Relaxed structures: GaP

In GaP, one P atom in 16 was replaced by Si, Sn or Te. All runs used one cell of 32 atoms, in which the atoms and the lattice relaxed.

Si substituting for P in GaP (F-43m), 1 in 16, relaxed in PBE (CP2K):
{"group": "I-43m", "cell": {"a": 11.058}, "sites": [["Ga", "8c", 0.1249, 0.1249, 0.8751], ["Ga", "24g", 0.1248, 0.1248, 0.3749], ["P", "6b", 0, 0, 0.5], ["P", "24g", 0.0003, 0.2506, 0.7494], ["Si", "2a", 0, 0, 0]]}

Te substituting for P in GaP (F-43m), 1 in 16, relaxed in PBEsol (VASP):
{"group": "I-43m", "cell": {"a": 10.945}, "sites": [["Ga", "8c", 0.1398, 0.1398, 0.8602], ["Ga", "24g", 0.1233, 0.1233, 0.3756], ["P", "6b", 0, 0, 0.5], ["P", "24g", 0.0012, 0.253, 0.253], ["Te", "2a", 0, 0, 0]]}

Te substituting for P in GaP (F-43m), 1 in 16, relaxed in PBE (CP2K):
{"group": "I-43m", "cell": {"a": 11.16}, "sites": [["Ga", "8c", 0.1391, 0.1391, 0.1391], ["Ga", "24g", 0.1242, 0.1242, 0.6244], ["P", "6b", 0, 0, 0.5], ["P", "24g", 0.0011, 0.2525, 0.7475], ["Te", "2a", 0, 0, 0]]}
